Relaxed structures: NiCo5Ge3

Hydrostatic pressure was applied to NiCo5Ge3. The atoms and the lattice relaxed at each pressure.

NiCo5Ge3 (P63/mcm), spin-polarized, relaxed in r2SCAN (VASP) (doubtful):
{"group": "P6_3/mcm", "cell": {"a": 6.943, "c": 4.915}, "sites": [["Co", "4d", "1/3", "2/3", 0], ["Co", "6g", 0, 0.3149, 0.25], ["Ge", "6g", 0, 0.3506, 0.75], ["Ni", "2b", 0, 0, 0]]}

NiCo5Ge3 (P63/mcm), at 2 GPa, spin-polarized, relaxed in PBEsol (GPAW):
{"group": "P6_3/mcm", "cell": {"a": 6.857, "c": 4.924}, "sites": [["Co", "4d", "1/3", "2/3", 0], ["Co", "6g", 0, 0.3212, 0.25], ["Ge", "6g", 0, 0.3461, 0.75], ["Ni", "2b", 0, 0, 0]]}

NiCo5Ge3 (P63/mcm), at 2 GPa, spin-polarized, relaxed in r2SCAN (VASP) (doubtful):
{"group": "P6_3/mcm", "cell": {"a": 6.921, "c": 4.898}, "sites": [["Co", "4d", "1/3", "2/3", 0], ["Co", "6g", 0, 0.315, 0.25], ["Ge", "6g", 0, 0.3505, 0.75], ["Ni", "2b", 0, 0, 0]]}

NiCo5Ge3 (P63/mcm), at 4 GPa, spin-polarized, relaxed in PBEsol (GPAW):
{"group": "P6_3/mcm", "cell": {"a": 6.839, "c": 4.908}, "sites": [["Co", "4d", "1/3", "2/3", 0], ["Co", "6g", 0, 0.3213, 0.25], ["Ge", "6g", 0, 0.346, 0.75], ["Ni", "2b", 0, 0, 0]]}

NiCo5Ge3 (P63/mcm), at 4 GPa, spin-polarized, relaxed in r2SCAN (VASP) (doubtful):
{"group": "P6_3/mcm", "cell": {"a": 6.9, "c": 4.881}, "sites": [["Co", "4d", "1/3", "2/3", 0], ["Co", "6g", 0, 0.3151, 0.25], ["Ge", "6g", 0, 0.3505, 0.75], ["Ni", "2b", 0, 0, 0]]}

NiCo5Ge3 (P63/mcm), at 6 GPa, spin-polarized, relaxed in PBEsol (GPAW):
{"group": "P6_3/mcm", "cell": {"a": 6.822, "c": 4.892}, "sites": [["Co", "4d", "1/3", "2/3", 0], ["Co", "6g", 0, 0.3214, 0.25], ["Ge", "6g", 0, 0.3458, 0.75], ["Ni", "2b", 0, 0, 0]]}

NiCo5Ge3 (P63/mcm), at 6 GPa, spin-polarized, relaxed in r2SCAN (VASP) (doubtful):
{"group": "P6_3/mcm", "cell": {"a": 6.881, "c": 4.866}, "sites": [["Co", "4d", "1/3", "2/3", 0], ["Co", "6g", 0, 0.3152, 0.25], ["Ge", "6g", 0, 0.3504, 0.75], ["Ni", "2b", 0, 0, 0]]}
